Computed properties of W2Cr2CN (P21/m)

W2Cr2CN was built from WCrN (P4/nmm; itself made from NbCrN by substitution) by making a 2 + 2 superlattice of N and C (100) planes (on the ordered crystal's own axes).

How was it computed?
We optimised the atoms and lattice with plane-wave PBE in Quantum ESPRESSO, keeping the symmetry. We then ran LAK (VASP) on the result. For comparison we relaxed it with the machine-learned potential PET-OMat-S and BLYP (VASP).

Computing times, on virtual CPUs of a shared server
Method | k-points | One run
PBE (Quantum ESPRESSO) | 10×5×4 | 3.8 min on 8 CPUs
BLYP (VASP) | 10×5×4 | not given
LAK (VASP) | 10×5×4 | not given
PET-OMat-S | n/a | under 1 s on 1 CPU
One run is the wall time to compute the 12-atom cell from scratch, at fixed geometry with those k-points, plus any analysis of its bands, orbitals and charges, which differs between methods.

The density of states is a broadened average over interpolated bands, and can be 20% or more from the value at the Fermi level itself. The properties listed below are for a state with no moment on Cr. The formation energy's elemental references include diamond-cubic C.

Where are the atoms?
data_W2Cr2CN
_symmetry_space_group_name_H-M 'P21/m'
_symmetry_Int_Tables_number 11
_cell_length_a 5.982
_cell_length_b 2.983
_cell_length_c 7.315
_cell_angle_alpha 90
_cell_angle_beta 90.01
_cell_angle_gamma 90
loop_
_atom_site_label
_atom_site_fract_x
_atom_site_fract_y
_atom_site_fract_z
C1 0.6263 0.25 0.132
N1 0.1228 0.25 0.1303
Cr1 0.6263 0.25 0.41
Cr2 0.1237 0.25 0.4059
W1 0.3823 0.75 0.1774
W2 0.1318 0.25 0.8186

What does the calculation predict?
Formation energy (eV/atom): PBE gives −0.103, PET-OMat-S gives −0.086, BLYP gives −0.073
Volume per atom (Å³): PBE gives 10.88, PET-OMat-S gives 10.88, BLYP gives 11.29
Bulk modulus (GPa): PET-OMat-S gives 309
Density of states within 0.4 eV of E_F (states/eV per atom): PBE gives 0.46, LAK gives 0.39, BLYP gives 0.51

It has no band gap in PBE, and the states at the Fermi level are mainly Cr d and W d.

What is known of its stability?
At 0 K, PET-OMat-S finds no imaginary vibration in a supercell of 24 atoms.